Relaxed structures: Ni4GeSi3

In Ni4GeSi3, a fraction x of the Ni atoms was replaced by Pd. Every composition used one cell of 8 atoms with 4 of these sites, and the atoms and the lattice relaxed.

Ni3PdGeSi3 (Pm), relaxed in PBEsol:
{"group": "Pm", "cell": {"a": 5.305, "b": 3.375, "c": 5.738, "beta": 90.05}, "sites": [["Ge", "1a", 0.1775, 0, 0.4024], ["Ni", "1a", 0.0044, 0, 0.818], ["Ni", "1b", 0.5042, 0.5, 0.3033], ["Ni", "1b", 0.9793, 0.5, 0.1824], ["Pd", "1a", 0.5102, 0, 0.6922], ["Si", "1a", 0.6861, 0, 0.0903], ["Si", "1b", 0.3056, 0.5, 0.9339], ["Si", "1b", 0.8327, 0.5, 0.5774]]}

NiPd3GeSi3 (Pm), relaxed in PBEsol:
{"group": "Pm", "cell": {"a": 5.506, "b": 3.436, "c": 6.009, "beta": 90.24}, "sites": [["Ge", "1a", 0.1697, 0, 0.4333], ["Ni", "1a", 0.0034, 0, 0.8106], ["Pd", "1a", 0.5117, 0, 0.6973], ["Pd", "1b", 0.504, 0.5, 0.3061], ["Pd", "1b", 0.9897, 0.5, 0.1757], ["Si", "1a", 0.6854, 0, 0.0693], ["Si", "1b", 0.3061, 0.5, 0.9145], ["Si", "1b", 0.8299, 0.5, 0.5933]]}
